Relaxed structures: PdF4

Films of PdF4 with (100) faces were cut to different thicknesses. Each has the bulk's composition, and bare surfaces. The in-plane lattice was held at the bulk's, and all atoms relaxed.

The (100) surface of PdF4 (I41md), 6.6 Å film, relaxed in PBEsol (Quantum ESPRESSO):
20
Lattice="6.5798 0 0 0 5.9257 0 0 0 18.9916" pbc="T T F"
F 0 1.717 6.454
F 0 4.26 6.52
F 1.97 0.128 7.578
F 4.609 0.128 7.578
Pd 3.29 1.413 7.845
Pd 0 2.925 7.855
F 1.962 2.947 7.862
F 4.618 2.947 7.862
F 0 1.658 9.245
F 0 4.417 9.15
F 3.29 4.621 9.746
F 3.29 1.454 9.842
Pd 0 4.375 11.147
F 1.328 5.91 11.13
Pd 3.29 5.888 11.136
F 5.252 5.91 11.13
F 1.319 3.091 11.414
F 5.26 3.091 11.414
F 3.29 1.298 12.472
F 3.29 4.68 12.538

The (100) surface of PdF4 (I41md), 9.9 Å film, relaxed in PBEsol (Quantum ESPRESSO):
30
Lattice="6.5798 0 0 0 5.9257 0 0 0 22.2808" pbc="T T F"
F 0 1.733 6.393
F 0 4.351 6.589
F 1.965 0.125 7.539
F 4.614 0.125 7.539
Pd 3.29 1.405 7.804
Pd 0 2.919 7.819
F 1.959 2.941 7.827
F 4.62 2.941 7.827
F 0 1.551 9.111
F 0 4.411 9.194
F 3.29 4.654 9.738
F 3.29 1.433 9.815
F 1.353 3.095 11.14
F 5.227 3.095 11.14
Pd 0 4.368 11.14
F 1.33 5.898 11.14
Pd 3.29 5.869 11.14
F 5.249 5.898 11.14
F 3.29 1.433 12.466
F 3.29 4.654 12.543
F 0 4.411 13.087
F 0 1.551 13.17
Pd 3.29 1.405 14.477
Pd 0 2.919 14.462
F 1.959 2.941 14.454
F 4.62 2.941 14.454
F 1.965 0.125 14.742
F 4.614 0.125 14.742
F 0 4.351 15.691
F 0 1.733 15.888

The (100) surface of PdF4 (I41md), 13.2 Å film, relaxed in PBEsol (Quantum ESPRESSO):
40
Lattice="6.5798 0 0 0 5.9257 0 0 0 25.57" pbc="T T F"
F 0 1.734 6.389
F 0 4.351 6.585
F 1.966 0.126 7.545
F 4.614 0.126 7.545
Pd 3.29 1.407 7.809
Pd 0 2.919 7.815
F 1.959 2.942 7.826
F 4.621 2.942 7.826
F 0 1.549 9.107
F 0 4.419 9.187
F 3.29 4.654 9.718
F 3.29 1.449 9.827
F 1.351 3.094 11.109
F 5.228 3.094 11.109
Pd 0 4.367 11.125
F 1.331 5.897 11.128
Pd 3.29 5.865 11.121
F 5.248 5.897 11.128
F 3.29 1.437 12.483
F 3.29 4.591 12.472
F 0 1.628 13.098
F 0 4.4 13.087
Pd 3.29 1.404 14.445
Pd 0 2.902 14.449
F 1.958 2.934 14.442
F 4.621 2.934 14.442
F 1.939 0.131 14.461
F 4.641 0.131 14.461
F 0 4.411 15.744
F 0 1.691 15.853
F 3.29 1.456 16.384
F 3.29 4.512 16.463
F 1.331 5.905 17.744
F 5.249 5.905 17.744
Pd 0 4.37 17.761
Pd 3.29 5.882 17.755
F 1.324 3.088 18.025
F 5.256 3.088 18.025
F 3.29 1.389 18.985
F 3.29 4.697 19.181
